Crystal record: SnVS2Se2 (P-6m2)

This crystal was derived from WVS2Se2 (P-6m2; itself made from WS2 by substitution) by replacing W by Sn.

How was it computed?
The geometry is from PBE+D3(BJ) (VASP, 500 eV cutoff) under symmetry constraints.

Computing times, on virtual CPUs of a shared server
Method | k-points | One run
PBE+D3(BJ) (VASP) | 13×13×3 | 2.9 min on 2 CPUs
One run is the wall time to compute the 6-atom cell from scratch, at fixed geometry with those k-points, plus any analysis of its bands, orbitals and charges, which differs between methods.

A machine-learned potential finds that this structure, once disturbed, distorts and gains at least 111 meV per atom. The density of states is a broadened average over interpolated bands, and can be 20% or more from the value at the Fermi level itself. The formation energy's elemental references include the S8 molecule. Bulk SnVS2Se2 was computed with parallel spins. At its relaxed geometry under PBE+D3(BJ), one antiparallel start ends about 40 meV per magnetic atom higher, and no other order was tried.

Where are the atoms?
The crystal is hexagonal (P-6m2). Its primitive cell in extended XYZ format, in Å:
6
Lattice="3.4628 0 0 -1.7314 2.9989 0 0 0 11.8154" pbc="T T T"
S 0 0 4.272
S 0 0 7.544
V 0 0 0
Se 0 1.999 10.274
Se 0 1.999 1.542
Sn 0 1.999 5.908

What does the calculation predict?
Method | Formation energy (eV/atom) | Spin moment per atom (μB) | Volume per atom (Å³) | Density of states at E_F (states/eV per atom)
PBE+D3(BJ) | −0.434 | 0.14 | 20.45 | 0.27

It has no band gap in PBE+D3(BJ), and the states at the Fermi level are mainly V d.